Relaxed structures: WMo3O12

A uniaxial stress strained WMo3O12 along [100]. Positive strain is tensile. Indices refer to the conventional cell of the ordered crystal (Pm). The atoms and the rest of the lattice relaxed, so that the only stress is the imposed one.

WMo3O12 (Pm), -1.5% uniaxial strain along [100], relaxed in rVV10:
{"group": "Pm", "cell": {"a": 3.848, "b": 3.742, "c": 14.249, "beta": 90.13}, "sites": [["Mo", "1a", 0.5586, 0, 0.3944], ["Mo", "1a", 0.9433, 0, 0.8935], ["Mo", "1b", 0.4402, 0.5, 0.605], ["O", "1a", 0.0017, 0, 0.0684], ["O", "1a", 0.0167, 0, 0.4141], ["O", "1a", 0.4855, 0, 0.913], ["O", "1a", 0.5032, 0, 0.5683], ["O", "1a", 0.5296, 0, 0.2762], ["O", "1a", 0.9708, 0, 0.7754], ["O", "1b", 0.0055, 0.5, 0.932], ["O", "1b", 0.0295, 0.5, 0.2255], ["O", "1b", 0.4707, 0.5, 0.7235], ["O", "1b", 0.4959, 0.5, 0.4324], ["O", "1b", 0.5194, 0.5, 0.0867], ["O", "1b", 0.9824, 0.5, 0.5861], ["W", "1b", 0.0468, 0.5, 0.1057]]}

WMo3O12 (Pm), -0.75% uniaxial strain along [100], relaxed in rVV10:
{"group": "Pm", "cell": {"a": 3.877, "b": 3.736, "c": 14.202, "beta": 90.1}, "sites": [["Mo", "1a", 0.5639, 0, 0.3945], ["Mo", "1a", 0.9378, 0, 0.8936], ["Mo", "1b", 0.4353, 0.5, 0.6049], ["O", "1a", 0.0015, 0, 0.068], ["O", "1a", 0.0177, 0, 0.4131], ["O", "1a", 0.4842, 0, 0.912], ["O", "1a", 0.5024, 0, 0.5678], ["O", "1a", 0.531, 0, 0.276], ["O", "1a", 0.9695, 0, 0.7751], ["O", "1b", 0.0042, 0.5, 0.9325], ["O", "1b", 0.0309, 0.5, 0.2258], ["O", "1b", 0.4696, 0.5, 0.7237], ["O", "1b", 0.497, 0.5, 0.4329], ["O", "1b", 0.5202, 0.5, 0.0875], ["O", "1b", 0.9817, 0.5, 0.587], ["W", "1b", 0.053, 0.5, 0.1056]]}

WMo3O12 (Pm), +0.75% uniaxial strain along [100], relaxed in rVV10:
{"group": "Pm", "cell": {"a": 3.936, "b": 3.726, "c": 14.107, "beta": 90.06}, "sites": [["Mo", "1a", 0.5734, 0, 0.3947], ["Mo", "1a", 0.9279, 0, 0.8938], ["Mo", "1b", 0.4262, 0.5, 0.6047], ["O", "1a", 0.002, 0, 0.0672], ["O", "1a", 0.0189, 0, 0.4116], ["O", "1a", 0.4824, 0, 0.9105], ["O", "1a", 0.5006, 0, 0.567], ["O", "1a", 0.5336, 0, 0.2755], ["O", "1a", 0.9671, 0, 0.7746], ["O", "1b", 0.0017, 0.5, 0.9333], ["O", "1b", 0.0335, 0.5, 0.2263], ["O", "1b", 0.4675, 0.5, 0.7242], ["O", "1b", 0.4991, 0.5, 0.4337], ["O", "1b", 0.5213, 0.5, 0.0888], ["O", "1b", 0.9808, 0.5, 0.5886], ["W", "1b", 0.064, 0.5, 0.1054]]}

WMo3O12 (Pm), +1.5% uniaxial strain along [100], relaxed in rVV10:
{"group": "Pm", "cell": {"a": 3.965, "b": 3.722, "c": 14.059, "beta": 90.04}, "sites": [["Mo", "1a", 0.5777, 0, 0.3948], ["Mo", "1a", 0.9234, 0, 0.8939], ["Mo", "1b", 0.422, 0.5, 0.6046], ["O", "1a", 0.0025, 0, 0.067], ["O", "1a", 0.0192, 0, 0.4111], ["O", "1a", 0.4819, 0, 0.9099], ["O", "1a", 0.4996, 0, 0.5667], ["O", "1a", 0.5349, 0, 0.2752], ["O", "1a", 0.9659, 0, 0.7744], ["O", "1b", 0.0005, 0.5, 0.9336], ["O", "1b", 0.0347, 0.5, 0.2266], ["O", "1b", 0.4664, 0.5, 0.7245], ["O", "1b", 0.5002, 0.5, 0.434], ["O", "1b", 0.5215, 0.5, 0.0893], ["O", "1b", 0.9805, 0.5, 0.5892], ["W", "1b", 0.069, 0.5, 0.1053]]}

WMo3O12 (Pm), +1.5% uniaxial strain along [100], other dimensions held, relaxed in rVV10:
{"group": "Pm", "cell": {"a": 3.965, "b": 3.731, "c": 14.154, "beta": 90.08}, "sites": [["Mo", "1a", 0.5769, 0, 0.3956], ["Mo", "1a", 0.9242, 0, 0.8947], ["Mo", "1b", 0.4232, 0.5, 0.6038], ["O", "1a", 0.0024, 0, 0.0667], ["O", "1a", 0.0187, 0, 0.4116], ["O", "1a", 0.4825, 0, 0.9105], ["O", "1a", 0.4997, 0, 0.5663], ["O", "1a", 0.534, 0, 0.2768], ["O", "1a", 0.9665, 0, 0.776], ["O", "1b", 0.0003, 0.5, 0.934], ["O", "1b", 0.0339, 0.5, 0.2251], ["O", "1b", 0.4675, 0.5, 0.7228], ["O", "1b", 0.5004, 0.5, 0.4343], ["O", "1b", 0.5206, 0.5, 0.0888], ["O", "1b", 0.9814, 0.5, 0.5885], ["W", "1b", 0.0678, 0.5, 0.1046]]}
